Relaxed structures: Sr2Rh3PdGe4

One point defect at a time was put into Sr2Rh3PdGe4: Ge vacancy (site 1 of 3); Rh-on-Ge antisite (site 3 of 3); Rh vacancy (5-fold site). The perfect cell has 30 atoms. Its lattice was held, and the atoms relaxed.

Sr2Rh3PdGe4 (P-4m2), relaxed in r2SCAN:
{"group": "P-4m2", "cell": {"a": 4.332, "c": 10.125}, "sites": [["Ge", "1c", 0.5, 0.5, 0.5], ["Ge", "1d", 0, 0, 0.5], ["Ge", "2g", 0, 0.5, 0.1266], ["Pd", "1b", 0.5, 0.5, 0], ["Rh", "1a", 0, 0, 0], ["Rh", "2g", 0, 0.5, 0.3756], ["Sr", "2g", 0, 0.5, 0.7469]]}

Sr2Rh3PdGe4 (P-4m2), relaxed in PBEsol:
{"group": "P-4m2", "cell": {"a": 4.287, "c": 10.112}, "sites": [["Ge", "1c", 0.5, 0.5, 0.5], ["Ge", "1d", 0, 0, 0.5], ["Ge", "2g", 0, 0.5, 0.1282], ["Pd", "1b", 0.5, 0.5, 0], ["Rh", "1a", 0, 0, 0], ["Rh", "2g", 0, 0.5, 0.3747], ["Sr", "2g", 0, 0.5, 0.7467]]}

A neutral Ge vacancy (site 1 of 3) in Sr2Rh3PdGe4 (P-4m2), 30-atom cell, relaxed in r2SCAN:
{"group": "C222", "cell": {"a": 6.126, "b": 18.377, "c": 10.125}, "sites": [["Ge", "2d", 0, 0, 0.5], ["Ge", "4h", 0, 0.1658, 0.5], ["Ge", "4h", 0, 0.3378, 0.5], ["Ge", "4k", 0.25, 0.25, 0.1284], ["Ge", "8l", 0.2494, 0.4169, 0.871], ["Pd", "2b", 0, 0.5, 0], ["Pd", "4g", 0, 0.1657, 0], ["Rh", "2a", 0, 0, 0], ["Rh", "4g", 0, 0.333, 0], ["Rh", "4k", 0.25, 0.25, 0.3795], ["Rh", "8l", 0.2459, 0.0832, 0.6227], ["Sr", "4k", 0.25, 0.25, 0.7458], ["Sr", "8l", 0.248, 0.4177, 0.2556]]}

A neutral Ge vacancy (site 1 of 3) in Sr2Rh3PdGe4 (P-4m2), 30-atom cell, relaxed in PBEsol:
{"group": "C222", "cell": {"a": 6.063, "b": 18.189, "c": 10.112}, "sites": [["Ge", "2d", 0, 0, 0.5], ["Ge", "4h", 0, 0.164, 0.5], ["Ge", "4h", 0, 0.3375, 0.5], ["Ge", "4k", 0.25, 0.25, 0.1311], ["Ge", "8l", 0.2495, 0.4166, 0.8692], ["Pd", "2b", 0, 0.5, 0], ["Pd", "4g", 0, 0.1663, 0], ["Rh", "2a", 0, 0, 0], ["Rh", "4g", 0, 0.333, 0], ["Rh", "4k", 0.25, 0.25, 0.3803], ["Rh", "8l", 0.2472, 0.4192, 0.6222], ["Sr", "4k", 0.25, 0.25, 0.7443], ["Sr", "8l", 0.2498, 0.4174, 0.255]]}

A neutral Rh-on-Ge antisite (site 3 of 3) in Sr2Rh3PdGe4 (P-4m2), 30-atom cell, relaxed in r2SCAN:
30
Lattice="4.3316 4.3316 0 -8.6632 4.3316 0 0 0 10.125" pbc="T T T"
Pd -2.187 2.183 0.029
Rh -8.643 4.322 0.017
Rh -4.332 4.332 0.031
Rh -0.02 4.341 0.017
Pd -6.476 6.48 0.029
Pd -2.166 6.497 0.024
Ge -6.513 4.338 1.309
Ge -2.15 4.325 1.309
Ge 2.166 4.332 1.256
Sr -4.337 2.178 2.544
Sr 0 2.166 2.54
Sr -4.327 6.485 2.544
Rh -6.496 4.318 3.827
Rh -2.167 4.345 3.827
Rh 2.166 4.332 3.782
Ge -2.22 2.153 5.034
Ge 0.019 4.393 5.046
Ge -6.444 6.51 5.034
Ge -4.35 8.602 5.046
Ge -4.332 4.332 5.09
Ge -2.166 6.497 5.105
Rh 0 2.166 6.148
Rh -4.338 2.186 6.367
Rh -4.325 6.477 6.367
Sr -2.112 4.277 7.616
Sr 2.166 4.332 7.647
Sr -6.551 4.386 7.616
Rh 0 2.166 8.565
Ge -4.329 6.497 8.867
Ge -0.003 6.498 8.867

A neutral Rh-on-Ge antisite (site 3 of 3) in Sr2Rh3PdGe4 (P-4m2), 30-atom cell, relaxed in PBEsol:
30
Lattice="4.2872 4.2872 0 -8.5743 4.2872 0 0 0 10.1116" pbc="T T T"
Pd -2.151 2.156 0.026
Rh -8.559 4.296 0.011
Rh -4.287 4.287 0.032
Rh -0.016 4.278 0.011
Pd -6.423 6.418 0.026
Pd -2.144 6.431 0.025
Ge -6.447 4.295 1.316
Ge -2.128 4.28 1.316
Ge 2.144 4.287 1.275
Sr 0 2.144 2.541
Sr -4.291 2.155 2.54
Sr -4.284 6.419 2.54
Rh -6.425 4.269 3.808
Rh -2.149 4.306 3.808
Rh 2.144 4.287 3.773
Ge -2.194 2.138 5.024
Ge 0.013 4.346 5.036
Ge -6.38 6.437 5.024
Ge -4.3 8.516 5.036
Ge -4.287 4.287 5.083
Ge -2.144 6.431 5.1
Rh 0 2.144 6.155
Rh -4.293 2.163 6.367
Rh -4.281 6.411 6.367
Sr -2.091 4.234 7.609
Sr -6.483 4.341 7.609
Sr 2.144 4.287 7.632
Rh 0 2.144 8.554
Ge -4.289 6.434 8.847
Ge 0.002 6.427 8.847

A neutral Rh vacancy (5-fold site) in Sr2Rh3PdGe4 (P-4m2), 30-atom cell, relaxed in r2SCAN:
29
Lattice="4.3316 4.3316 0 -8.6632 4.3316 0 0 0 10.125" pbc="T T T"
Pd -2.239 2.213 0.012
Rh -0.04 4.38 0.021
Pd -6.424 6.45 0.012
Rh -4.292 8.615 0.021
Ge 2.166 4.332 1.217
Ge -6.461 4.299 1.33
Ge -2.202 4.364 1.33
Sr 0 2.166 2.483
Sr -4.347 2.177 2.591
Sr -4.316 6.487 2.591
Rh 2.166 4.332 3.684
Rh -2.077 4.256 3.869
Rh -6.586 4.407 3.869
Ge -0.088 0.095 5.08
Ge -2.08 2.086 5.066
Ge 2.08 2.245 5.066
Ge 0.088 4.237 5.08
Ge -4.332 4.332 5.066
Ge -2.166 6.497 5.078
Rh 0.066 6.439 6.25
Rh -4.398 6.556 6.25
Sr -2.119 4.289 7.52
Sr -6.545 4.375 7.52
Sr 2.166 4.332 7.611
Ge -4.361 2.188 8.766
Ge -4.302 6.475 8.766
Ge 0 2.166 9.065
Rh -4.332 4.332 10.1
Pd -2.166 6.497 10.102

A neutral Rh vacancy (5-fold site) in Sr2Rh3PdGe4 (P-4m2), 30-atom cell, relaxed in PBEsol:
29
Lattice="4.2872 4.2872 0 -8.5743 4.2872 0 0 0 10.1116" pbc="T T T"
Pd -2.21 2.182 0.008
Rh -0.036 4.335 0.014
Pd -6.365 6.392 0.008
Rh -4.251 8.526 0.014
Ge 2.144 4.287 1.245
Ge -6.394 4.257 1.337
Ge -2.18 4.318 1.337
Sr 0 2.144 2.47
Sr -4.282 6.431 2.593
Sr -0.006 6.431 2.593
Rh 2.144 4.287 3.711
Rh -2.069 4.225 3.842
Rh -6.505 4.349 3.842
Ge -0.064 0.117 5.09
Ge -2.035 2.087 5.076
Ge 2.035 2.2 5.076
Ge 0.064 4.17 5.09
Ge -4.287 4.287 5.061
Ge -2.144 6.431 5.075
Rh 0.071 6.368 6.246
Rh -4.358 6.494 6.246
Sr -6.467 4.321 7.514
Sr -2.108 4.253 7.514
Sr 2.144 4.287 7.592
Ge -4.313 2.162 8.735
Ge -4.261 6.412 8.735
Ge 0 2.144 9.007
Rh -4.287 4.287 10.08
Pd -2.144 6.431 10.087
